Relaxed structures: Pb4HgSeTe4

In Pb4HgSeTe4, every Pb atom was replaced by Zn, Cd or Sn. Each began in the structure of Pb4HgSeTe4, and the atoms and the lattice relaxed within its symmetry.

Pb4HgSeTe4 (I4mm), unstable to distortion according to a learned potential, relaxed in PBEsol (our DFT code):
{"group": "I4mm", "cell": {"a": 4.452, "c": 31.505}, "sites": [["Hg", "2a", 0, 0, 0.5962], ["Pb", "2a", 0, 0, 0.001], ["Pb", "2a", 0, 0, 0.2], ["Pb", "2a", 0, 0, 0.4068], ["Pb", "2a", 0, 0, 0.7973], ["Se", "2a", 0, 0, 0.5026], ["Te", "2a", 0, 0, 0.0997], ["Te", "2a", 0, 0, 0.3021], ["Te", "2a", 0, 0, 0.6952], ["Te", "2a", 0, 0, 0.8993]]}

Pb4HgSeTe4 (I4mm), unstable to distortion according to a learned potential, relaxed in r2SCAN+rVV10 (our DFT code):
{"group": "I4mm", "cell": {"a": 4.476, "c": 31.88}, "sites": [["Hg", "2a", 0, 0, 0.5966], ["Pb", "2a", 0, 0, 0.001], ["Pb", "2a", 0, 0, 0.1996], ["Pb", "2a", 0, 0, 0.407], ["Pb", "2a", 0, 0, 0.798], ["Se", "2a", 0, 0, 0.5012], ["Te", "2a", 0, 0, 0.0993], ["Te", "2a", 0, 0, 0.301], ["Te", "2a", 0, 0, 0.6966], ["Te", "2a", 0, 0, 0.8996]]}

Pb4HgSeTe4 (I4mm), unstable to distortion according to a learned potential, relaxed in HSEsol (our DFT code):
{"group": "I4mm", "cell": {"a": 4.462, "c": 31.283}, "sites": [["Hg", "2a", 0, 0, 0.596], ["Pb", "2a", 0, 0, 0.002], ["Pb", "2a", 0, 0, 0.1993], ["Pb", "2a", 0, 0, 0.4058], ["Pb", "2a", 0, 0, 0.7978], ["Se", "2a", 0, 0, 0.5047], ["Te", "2a", 0, 0, 0.0997], ["Te", "2a", 0, 0, 0.3024], ["Te", "2a", 0, 0, 0.6929], ["Te", "2a", 0, 0, 0.8993]]}

Pb4HgSeTe4 (I4mm), unstable to distortion according to a learned potential, relaxed in HSE06 (our DFT code):
{"group": "I4mm", "cell": {"a": 4.487, "c": 32.599}, "sites": [["Hg", "2a", 0, 0, 0.6063], ["Pb", "2a", 0, 0, 0.0009], ["Pb", "2a", 0, 0, 0.1996], ["Pb", "2a", 0, 0, 0.4081], ["Pb", "2a", 0, 0, 0.8011], ["Se", "2a", 0, 0, 0.4962], ["Te", "2a", 0, 0, 0.0966], ["Te", "2a", 0, 0, 0.2961], ["Te", "2a", 0, 0, 0.6976], ["Te", "2a", 0, 0, 0.8974]]}

Pb4HgSeTe4 (I4mm), unstable to distortion according to a learned potential, relaxed in LDA (CP2K):
{"group": "I4mm", "cell": {"a": 4.378, "c": 31.353}, "sites": [["Hg", "2a", 0, 0, 0.5967], ["Pb", "2a", 0, 0, 0.0005], ["Pb", "2a", 0, 0, 0.2005], ["Pb", "2a", 0, 0, 0.4076], ["Pb", "2a", 0, 0, 0.7971], ["Se", "2a", 0, 0, 0.5004], ["Te", "2a", 0, 0, 0.0993], ["Te", "2a", 0, 0, 0.3012], ["Te", "2a", 0, 0, 0.6973], ["Te", "2a", 0, 0, 0.8994]]}

Zn4HgSeTe4 (I4mm), unstable to distortion according to a learned potential, relaxed in PBEsol (our DFT code):
{"group": "I4mm", "cell": {"a": 3.841, "c": 33.053}, "sites": [["Hg", "2a", 0, 0, 0.6098], ["Se", "2a", 0, 0, 0.4872], ["Te", "2a", 0, 0, 0.0793], ["Te", "2a", 0, 0, 0.2944], ["Te", "2a", 0, 0, 0.6945], ["Te", "2a", 0, 0, 0.894], ["Zn", "2a", 0, 0, 0.2148], ["Zn", "2a", 0, 0, 0.4139], ["Zn", "2a", 0, 0, 0.8141], ["Zn", "2a", 0, 0, 0.9981]]}

Zn4HgSeTe4 (I4mm), unstable to distortion according to a learned potential, relaxed in r2SCAN+rVV10 (our DFT code):
{"group": "I4mm", "cell": {"a": 3.868, "c": 33.123}, "sites": [["Hg", "2a", 0, 0, 0.6095], ["Se", "2a", 0, 0, 0.4871], ["Te", "2a", 0, 0, 0.0797], ["Te", "2a", 0, 0, 0.2942], ["Te", "2a", 0, 0, 0.6943], ["Te", "2a", 0, 0, 0.8939], ["Zn", "2a", 0, 0, 0.2145], ["Zn", "2a", 0, 0, 0.414], ["Zn", "2a", 0, 0, 0.814], ["Zn", "2a", 0, 0, 0.9989]]}

Zn4HgSeTe4 (I4mm), unstable to distortion according to a learned potential, relaxed in HSE06 (our DFT code):
{"group": "I4mm", "cell": {"a": 3.89, "c": 33.682}, "sites": [["Hg", "2a", 0, 0, 0.6102], ["Se", "2a", 0, 0, 0.4865], ["Te", "2a", 0, 0, 0.0803], ["Te", "2a", 0, 0, 0.2932], ["Te", "2a", 0, 0, 0.6935], ["Te", "2a", 0, 0, 0.8928], ["Zn", "2a", 0, 0, 0.0008], ["Zn", "2a", 0, 0, 0.2145], ["Zn", "2a", 0, 0, 0.4143], ["Zn", "2a", 0, 0, 0.8141]]}

Zn4HgSeTe4 (I4mm), unstable to distortion according to a learned potential, relaxed in LDA (CP2K):
{"group": "I4mm", "cell": {"a": 3.823, "c": 32.764}, "sites": [["Hg", "2a", 0, 0, 0.6095], ["Se", "2a", 0, 0, 0.4873], ["Te", "2a", 0, 0, 0.0793], ["Te", "2a", 0, 0, 0.2946], ["Te", "2a", 0, 0, 0.6946], ["Te", "2a", 0, 0, 0.8942], ["Zn", "2a", 0, 0, 0.2148], ["Zn", "2a", 0, 0, 0.4139], ["Zn", "2a", 0, 0, 0.8139], ["Zn", "2a", 0, 0, 0.9979]]}

Cd4HgSeTe4 (I4mm), unstable to distortion according to a learned potential, relaxed in PBEsol (our DFT code):
{"group": "I4mm", "cell": {"a": 4.183, "c": 29.899}, "sites": [["Cd", "2a", 0, 0, 0.2008], ["Cd", "2a", 0, 0, 0.4058], ["Cd", "2a", 0, 0, 0.7994], ["Cd", "2a", 0, 0, 0.9993], ["Hg", "2a", 0, 0, 0.5954], ["Se", "2a", 0, 0, 0.4978], ["Te", "2a", 0, 0, 0.0974], ["Te", "2a", 0, 0, 0.3025], ["Te", "2a", 0, 0, 0.7006], ["Te", "2a", 0, 0, 0.901]]}

Cd4HgSeTe4 (I4mm), unstable to distortion according to a learned potential, relaxed in r2SCAN+rVV10 (our DFT code):
{"group": "I4mm", "cell": {"a": 4.21, "c": 30.186}, "sites": [["Cd", "2a", 0, 0, 0.2014], ["Cd", "2a", 0, 0, 0.4064], ["Cd", "2a", 0, 0, 0.7993], ["Cd", "2a", 0, 0, 0.999], ["Hg", "2a", 0, 0, 0.595], ["Se", "2a", 0, 0, 0.498], ["Te", "2a", 0, 0, 0.0971], ["Te", "2a", 0, 0, 0.302], ["Te", "2a", 0, 0, 0.7002], ["Te", "2a", 0, 0, 0.9015]]}

Cd4HgSeTe4 (I4mm), unstable to distortion according to a learned potential, relaxed in HSE06 (our DFT code):
{"group": "I4mm", "cell": {"a": 4.22, "c": 30.622}, "sites": [["Cd", "2a", 0, 0, 0.2045], ["Cd", "2a", 0, 0, 0.4084], ["Cd", "2a", 0, 0, 0.7984], ["Cd", "2a", 0, 0, 0.9982], ["Hg", "2a", 0, 0, 0.595], ["Se", "2a", 0, 0, 0.4981], ["Te", "2a", 0, 0, 0.0956], ["Te", "2a", 0, 0, 0.3016], ["Te", "2a", 0, 0, 0.699], ["Te", "2a", 0, 0, 0.9012]]}

Cd4HgSeTe4 (I4mm), unstable to distortion according to a learned potential, relaxed in LDA (CP2K):
{"group": "I4mm", "cell": {"a": 4.168, "c": 29.68}, "sites": [["Cd", "2a", 0, 0, 0.2007], ["Cd", "2a", 0, 0, 0.4057], ["Cd", "2a", 0, 0, 0.7994], ["Cd", "2a", 0, 0, 0.9994], ["Hg", "2a", 0, 0, 0.5954], ["Se", "2a", 0, 0, 0.498], ["Te", "2a", 0, 0, 0.0975], ["Te", "2a", 0, 0, 0.3024], ["Te", "2a", 0, 0, 0.7003], ["Te", "2a", 0, 0, 0.9011]]}

Sn4HgSeTe4 (I4mm), unstable to distortion according to a learned potential, relaxed in PBEsol (our DFT code):
{"group": "I4mm", "cell": {"a": 4.328, "c": 31.376}, "sites": [["Hg", "2a", 0, 0, 0.5978], ["Se", "2a", 0, 0, 0.4966], ["Sn", "2a", 0, 0, 0.0008], ["Sn", "2a", 0, 0, 0.1997], ["Sn", "2a", 0, 0, 0.407], ["Sn", "2a", 0, 0, 0.7978], ["Te", "2a", 0, 0, 0.0995], ["Te", "2a", 0, 0, 0.3002], ["Te", "2a", 0, 0, 0.7004], ["Te", "2a", 0, 0, 0.9001]]}

Sn4HgSeTe4 (I4mm), unstable to distortion according to a learned potential, relaxed in r2SCAN+rVV10 (our DFT code):
{"group": "I4mm", "cell": {"a": 4.351, "c": 31.642}, "sites": [["Hg", "2a", 0, 0, 0.5981], ["Se", "2a", 0, 0, 0.4956], ["Sn", "2a", 0, 0, 0.0011], ["Sn", "2a", 0, 0, 0.1996], ["Sn", "2a", 0, 0, 0.4072], ["Sn", "2a", 0, 0, 0.7981], ["Te", "2a", 0, 0, 0.0993], ["Te", "2a", 0, 0, 0.2996], ["Te", "2a", 0, 0, 0.7011], ["Te", "2a", 0, 0, 0.9003]]}

Sn4HgSeTe4 (I4mm), unstable to distortion according to a learned potential, relaxed in HSEsol (our DFT code):
{"group": "I4mm", "cell": {"a": 4.318, "c": 31.396}, "sites": [["Hg", "2a", 0, 0, 0.5989], ["Se", "2a", 0, 0, 0.4958], ["Sn", "2a", 0, 0, 0.0011], ["Sn", "2a", 0, 0, 0.2004], ["Sn", "2a", 0, 0, 0.4075], ["Sn", "2a", 0, 0, 0.798], ["Te", "2a", 0, 0, 0.099], ["Te", "2a", 0, 0, 0.2992], ["Te", "2a", 0, 0, 0.7005], ["Te", "2a", 0, 0, 0.8997]]}

Sn4HgSeTe4 (I4mm), unstable to distortion according to a learned potential, relaxed in HSE06 (our DFT code):
{"group": "I4mm", "cell": {"a": 4.369, "c": 31.915}, "sites": [["Hg", "2a", 0, 0, 0.6002], ["Se", "2a", 0, 0, 0.4947], ["Sn", "2a", 0, 0, 0.001], ["Sn", "2a", 0, 0, 0.2011], ["Sn", "2a", 0, 0, 0.4081], ["Sn", "2a", 0, 0, 0.7981], ["Te", "2a", 0, 0, 0.0983], ["Te", "2a", 0, 0, 0.2981], ["Te", "2a", 0, 0, 0.701], ["Te", "2a", 0, 0, 0.8993]]}

Sn4HgSeTe4 (I4mm), unstable to distortion according to a learned potential, relaxed in LDA (CP2K):
{"group": "I4mm", "cell": {"a": 4.301, "c": 31.15}, "sites": [["Hg", "2a", 0, 0, 0.5977], ["Se", "2a", 0, 0, 0.4968], ["Sn", "2a", 0, 0, 0.0008], ["Sn", "2a", 0, 0, 0.2002], ["Sn", "2a", 0, 0, 0.4075], ["Sn", "2a", 0, 0, 0.7975], ["Te", "2a", 0, 0, 0.0993], ["Te", "2a", 0, 0, 0.3], ["Te", "2a", 0, 0, 0.7002], ["Te", "2a", 0, 0, 0.9]]}

Cd4HgSeTe4 (I4mm), held on the lattice of Pb4HgSeTe4, relaxed in r2SCAN (our DFT code):
{"group": "I4mm", "cell": {"a": 4.497, "c": 32.51}, "sites": [["Cd", "2a", 0, 0, 0.2238], ["Cd", "2a", 0, 0, 0.4052], ["Cd", "2a", 0, 0, 0.8062], ["Cd", "2a", 0, 0, 0.9916], ["Hg", "2a", 0, 0, 0.5733], ["Se", "2a", 0, 0, 0.4884], ["Te", "2a", 0, 0, 0.0801], ["Te", "2a", 0, 0, 0.3126], ["Te", "2a", 0, 0, 0.7163], ["Te", "2a", 0, 0, 0.9026]]}

Cd4HgSeTe4 (I4mm), held on the lattice of Pb4HgSeTe4, relaxed in PBEsol (our DFT code):
{"group": "I4mm", "cell": {"a": 4.451, "c": 31.533}, "sites": [["Cd", "2a", 0, 0, 0.2182], ["Cd", "2a", 0, 0, 0.4048], ["Cd", "2a", 0, 0, 0.8045], ["Cd", "2a", 0, 0, 0.9937], ["Hg", "2a", 0, 0, 0.5785], ["Se", "2a", 0, 0, 0.4902], ["Te", "2a", 0, 0, 0.0846], ["Te", "2a", 0, 0, 0.3111], ["Te", "2a", 0, 0, 0.7123], ["Te", "2a", 0, 0, 0.9022]]}

Cd4HgSeTe4 (I4mm), held on the lattice of Pb4HgSeTe4, relaxed in r2SCAN+rVV10 (our DFT code):
{"group": "I4mm", "cell": {"a": 4.476, "c": 31.875}, "sites": [["Cd", "2a", 0, 0, 0.2185], ["Cd", "2a", 0, 0, 0.4056], ["Cd", "2a", 0, 0, 0.8034], ["Cd", "2a", 0, 0, 0.994], ["Hg", "2a", 0, 0, 0.5784], ["Se", "2a", 0, 0, 0.4911], ["Te", "2a", 0, 0, 0.085], ["Te", "2a", 0, 0, 0.31], ["Te", "2a", 0, 0, 0.7112], ["Te", "2a", 0, 0, 0.9028]]}

Cd4HgSeTe4 (I4mm), held on the lattice of Pb4HgSeTe4, relaxed in HSE06 (our DFT code):
{"group": "I4mm", "cell": {"a": 4.487, "c": 32.598}, "sites": [["Cd", "2a", 0, 0, 0.2254], ["Cd", "2a", 0, 0, 0.4052], ["Cd", "2a", 0, 0, 0.8069], ["Cd", "2a", 0, 0, 0.9908], ["Hg", "2a", 0, 0, 0.5717], ["Se", "2a", 0, 0, 0.488], ["Te", "2a", 0, 0, 0.079], ["Te", "2a", 0, 0, 0.313], ["Te", "2a", 0, 0, 0.7177], ["Te", "2a", 0, 0, 0.9023]]}

Cd4HgSeTe4 (I4mm), held on the lattice of Pb4HgSeTe4, relaxed in LDA (CP2K):
{"group": "I4mm", "cell": {"a": 4.377, "c": 31.369}, "sites": [["Cd", "2a", 0, 0, 0.2141], ["Cd", "2a", 0, 0, 0.4055], ["Cd", "2a", 0, 0, 0.8023], ["Cd", "2a", 0, 0, 0.9955], ["Hg", "2a", 0, 0, 0.5828], ["Se", "2a", 0, 0, 0.4921], ["Te", "2a", 0, 0, 0.088], ["Te", "2a", 0, 0, 0.3089], ["Te", "2a", 0, 0, 0.7084], ["Te", "2a", 0, 0, 0.9023]]}
